Relaxed structures: La2Zn7Ga

One point defect at a time was put into La2Zn7Ga: Zn vacancy (site 3 of 5); Zn vacancy (site 4 of 5); La vacancy. The perfect cell has 30 atoms. Its lattice was held, and the atoms relaxed.

La2Zn7Ga (P-4m2), relaxed in r2SCAN:
{"group": "P-4m2", "cell": {"a": 4.343, "c": 10.277}, "sites": [["Ga", "1d", 0, 0, 0.5], ["La", "2g", 0, 0.5, 0.7504], ["Zn", "1a", 0, 0, 0], ["Zn", "1b", 0.5, 0.5, 0], ["Zn", "1c", 0.5, 0.5, 0.5], ["Zn", "2g", 0, 0.5, 0.1279], ["Zn", "2g", 0, 0.5, 0.3682]]}

La2Zn7Ga (P-4m2), relaxed in PBEsol:
{"group": "P-4m2", "cell": {"a": 4.31, "c": 10.142}, "sites": [["Ga", "1d", 0, 0, 0.5], ["La", "2g", 0, 0.5, 0.7506], ["Zn", "1a", 0, 0, 0], ["Zn", "1b", 0.5, 0.5, 0], ["Zn", "1c", 0.5, 0.5, 0.5], ["Zn", "2g", 0, 0.5, 0.1281], ["Zn", "2g", 0, 0.5, 0.3678]]}

A neutral Zn vacancy (site 3 of 5) in La2Zn7Ga (P-4m2), 30-atom cell, relaxed in r2SCAN:
{"group": "C222", "cell": {"a": 6.143, "b": 18.428, "c": 10.277}, "sites": [["Ga", "2d", 0, 0, 0.5], ["Ga", "4h", 0, 0.3263, 0.5], ["La", "4k", 0.25, 0.25, 0.7662], ["La", "8l", 0.2491, 0.418, 0.2634], ["Zn", "2a", 0, 0, 0], ["Zn", "2b", 0, 0.5, 0], ["Zn", "4g", 0, 0.1549, 0], ["Zn", "4g", 0, 0.3446, 0], ["Zn", "4h", 0, 0.1794, 0.5], ["Zn", "4k", 0.25, 0.25, 0.1092], ["Zn", "4k", 0.25, 0.25, 0.3518], ["Zn", "8l", 0.2455, 0.0881, 0.6169], ["Zn", "8l", 0.2495, 0.4206, 0.8594]]}

A neutral Zn vacancy (site 3 of 5) in La2Zn7Ga (P-4m2), 30-atom cell, relaxed in PBEsol:
{"group": "C222", "cell": {"a": 6.095, "b": 18.285, "c": 10.142}, "sites": [["Ga", "2d", 0, 0, 0.5], ["Ga", "4h", 0, 0.3248, 0.5], ["La", "4k", 0.25, 0.25, 0.7676], ["La", "8l", 0.2497, 0.0823, 0.2646], ["Zn", "2a", 0, 0, 0], ["Zn", "2b", 0, 0.5, 0], ["Zn", "4g", 0, 0.1541, 0], ["Zn", "4g", 0, 0.3458, 0], ["Zn", "4h", 0, 0.1787, 0.5], ["Zn", "4k", 0.25, 0.25, 0.107], ["Zn", "4k", 0.25, 0.25, 0.3494], ["Zn", "8l", 0.2486, 0.413, 0.6152], ["Zn", "8l", 0.2496, 0.4214, 0.8575]]}

A neutral Zn vacancy (site 4 of 5) in La2Zn7Ga (P-4m2), 30-atom cell, relaxed in r2SCAN:
29
Lattice="4.3435 4.3435 0 -8.687 4.3435 0 0 0 10.2769" pbc="T T T"
Zn -2.135 4.302 1.249
Zn -6.552 4.385 1.249
Zn 2.172 4.343 1.464
La -4.355 2.193 2.553
La 0 2.172 2.61
La -4.332 6.494 2.553
Zn -6.525 4.315 3.735
Zn -2.162 4.372 3.735
Zn 2.172 4.343 3.964
Ga -4.344 4.343 5.114
Zn -2.172 6.515 5.116
Ga 0.085 0.125 5.218
Zn 2.053 2.073 5.168
Zn -2.053 2.27 5.168
Ga -0.085 4.218 5.218
Zn -4.381 6.539 6.444
Zn 0.037 6.491 6.444
La 2.172 4.343 7.605
La -6.519 4.339 7.738
La -2.168 4.348 7.738
Zn -4.328 2.169 8.93
Zn -4.358 6.518 8.93
Zn 0 2.172 8.969
Zn -2.174 2.08 10.264
Zn 2.174 2.264 10.264
Zn -4.344 4.343 10.258
Zn 0.093 4.349 10.267
Zn 4.251 4.338 10.267
Zn -2.172 6.515 10.253

A neutral Zn vacancy (site 4 of 5) in La2Zn7Ga (P-4m2), 30-atom cell, relaxed in PBEsol:
29
Lattice="4.3099 4.3099 0 -8.6198 4.3099 0 0 0 10.1417" pbc="T T T"
Zn -4.31 4.31 0.01
Zn -2.155 6.465 0.004
Zn -6.497 4.343 1.273
Zn -2.123 4.277 1.273
Zn 2.155 4.31 1.369
La -4.313 2.168 2.508
La -4.306 6.451 2.508
La 0 2.155 2.575
Zn -6.478 4.289 3.723
Zn -2.142 4.331 3.723
Zn 2.155 4.31 3.871
Ga -4.31 4.31 5.068
Zn -2.155 6.465 5.065
Ga 0.058 0.181 5.198
Zn 1.986 2.087 5.157
Zn -1.986 2.223 5.157
Ga -0.058 4.129 5.198
Zn 0.053 6.416 6.373
Zn -4.362 6.513 6.373
La -6.418 4.258 7.639
La 2.155 4.31 7.555
La -2.202 4.362 7.639
Zn 0 2.155 8.512
Zn 0.048 6.429 8.862
Zn -4.357 6.501 8.862
Zn -0.037 0.118 10.09
Zn -2.032 2.12 10.089
Zn 2.032 2.19 10.089
Zn 0.037 4.192 10.09

A neutral La vacancy in La2Zn7Ga (P-4m2), 30-atom cell, relaxed in r2SCAN:
29
Lattice="4.3435 4.3435 0 -8.687 4.3435 0 0 0 10.2769" pbc="T T T"
Zn -0.023 0.206 0.049
Zn -4.117 4.179 0.012
Zn -2.016 6.287 0.004
Zn 1.954 2.19 0.069
Zn -6.413 4.239 1.147
Zn 2.087 4.429 1.241
Zn -2.092 4.256 1.547
La -4.318 6.496 2.425
La -0.028 6.519 2.726
Zn -6.634 4.447 3.624
Zn 2.187 4.237 3.673
Zn -2.241 4.425 4
Zn -1.994 2.062 5.07
Ga 0.08 4.192 5.078
Ga -4.38 8.59 5.136
Ga -4.546 4.505 5.163
Zn -6.412 6.515 5.173
Zn -2.346 6.732 5.172
Zn -0.016 6.519 6.281
Zn 0.103 2.079 6.486
Zn -4.361 6.55 6.735
La -2.175 4.345 7.51
La 2.156 4.348 7.743
La -6.496 4.333 7.893
Zn 0.009 6.497 8.784
Zn -0.093 2.257 8.907
Zn -4.341 6.501 9.239
Zn -2.222 2.271 10.239
Zn -0.108 4.387 10.233

A neutral La vacancy in La2Zn7Ga (P-4m2), 30-atom cell, relaxed in PBEsol:
29
Lattice="4.3099 4.3099 0 -8.6198 4.3099 0 0 0 10.1417" pbc="T T T"
Zn -4.059 4.151 0.008
Zn -2.006 6.214 0
Zn -0.025 0.209 0.054
Zn 1.935 2.177 0.075
Zn -6.347 4.19 1.106
Zn 2.064 4.405 1.224
Zn -2.055 4.205 1.559
La -4.277 6.437 2.379
La -0.034 6.478 2.695
Zn -6.596 4.43 3.542
Zn 2.179 4.193 3.62
Zn -2.235 4.401 3.973
Zn -1.992 2.039 5.007
Ga 0.085 4.162 5.014
Ga -4.532 4.474 5.093
Zn -6.358 6.457 5.11
Zn -2.327 6.699 5.102
Ga -4.338 8.515 5.071
Zn -0.018 6.472 6.192
Zn 0.106 2.055 6.399
Zn -4.326 6.496 6.665
La -2.155 4.307 7.398
La 2.141 4.315 7.645
La -6.448 4.301 7.809
Zn 0.007 6.448 8.654
Zn -0.097 2.247 8.782
Zn -4.318 6.46 9.129
Zn -2.209 2.256 10.099
Zn -0.109 4.358 10.096
